Relaxed structures: Zn4Se3Te

The amount of Cl in Zn4Se3Te was varied, by putting it in place of one Se atom (site 1 of 3) in cells of 32 and 16 atoms. In each cell the atoms and the lattice relaxed.

Cl substituting for Se (site 1 of 3) in Zn4Se3Te (P3m1), 8.33% Cl, relaxed in r2SCAN (VASP):
{"group": "P3m1", "cell": {"a": 8.228, "c": 13.38}, "sites": [["Cl", "1a", 0, 0, 0.177], ["Se", "1a", 0, 0, 0.6968], ["Se", "1c", "2/3", "1/3", 0.9377], ["Se", "3d", 0.0003, 0.5001, 0.6966], ["Se", "3d", 0.1674, 0.3348, 0.9395], ["Se", "3d", 0.5017, 0.0033, 0.1796], ["Te", "1c", "2/3", "1/3", 0.4387], ["Te", "3d", 0.1663, 0.3326, 0.4362], ["Zn", "1a", 0, 0, 0.5141], ["Zn", "1a", 0, 0, 0.9816], ["Zn", "1c", "2/3", "1/3", 0.2425], ["Zn", "1c", "2/3", "1/3", 0.7526], ["Zn", "3d", 0.0009, 0.5004, 0.5139], ["Zn", "3d", 0.167, 0.3339, 0.7533], ["Zn", "3d", 0.1748, 0.3496, 0.2395], ["Zn", "3d", 0.5012, 0.0024, 0.9943]]}

Cl substituting for Se (site 1 of 3) in Zn4Se3Te (P3m1), 8.33% Cl, relaxed in PBEsol (VASP):
{"group": "P3m1", "cell": {"a": 8.181, "c": 13.295}, "sites": [["Cl", "1a", 0, 0, 0.1782], ["Se", "1a", 0, 0, 0.697], ["Se", "1c", "2/3", "1/3", 0.9375], ["Se", "3d", 0.0005, 0.5002, 0.6967], ["Se", "3d", 0.1674, 0.3347, 0.9397], ["Se", "3d", 0.5017, 0.0035, 0.1795], ["Te", "1c", "2/3", "1/3", 0.4382], ["Te", "3d", 0.1662, 0.3325, 0.4362], ["Zn", "1a", 0, 0, 0.5141], ["Zn", "1a", 0, 0, 0.9836], ["Zn", "1c", "2/3", "1/3", 0.2419], ["Zn", "1c", "2/3", "1/3", 0.752], ["Zn", "3d", 0.0008, 0.5004, 0.5135], ["Zn", "3d", 0.1669, 0.3338, 0.7534], ["Zn", "3d", 0.1745, 0.349, 0.2396], ["Zn", "3d", 0.5011, 0.0023, 0.9939]]}

Cl substituting for Se (site 1 of 3) in Zn4Se3Te (P3m1), 16.7% Cl, spin-polarized, relaxed in r2SCAN (VASP):
16
Lattice="4.0941 0 0 -2.0471 3.5456 0 0 0 27.4332" pbc="T T T"
Cl 2.047 1.182 1.996
Zn 0 0 3.457
Te 0 0 6.253
Zn 2.047 1.182 7.303
Se 2.047 1.182 9.76
Zn 0 0 10.522
Se 0 0 12.994
Zn 2.047 1.182 13.756
Se 2.047 1.182 16.23
Zn 0 0 16.993
Te 0 0 19.648
Zn 2.047 1.182 20.661
Se 2.047 1.182 23.124
Zn 0 0 23.89
Se 0 0 26.369
Zn 2.047 1.182 27.084

Cl substituting for Se (site 1 of 3) in Zn4Se3Te (P3m1), 16.7% Cl, spin-polarized, relaxed in PBEsol (VASP) (doubtful):
16
Lattice="4.0855 0 0 -2.0428 3.5382 0 0 0 26.9056" pbc="T T T"
Cl 2.043 1.179 2.152
Zn 0 0 3.283
Te 0 0 5.988
Zn 2.043 1.179 7.034
Se 2.043 1.179 9.478
Zn 0 0 10.238
Se 0 0 12.695
Zn 2.043 1.179 13.455
Se 2.043 1.179 15.916
Zn 0 0 16.668
Te 0 0 19.309
Zn 2.043 1.179 20.313
Se 2.043 1.179 22.763
Zn 0 0 23.497
Se 0 0 25.986
Zn 2.043 1.179 26.65
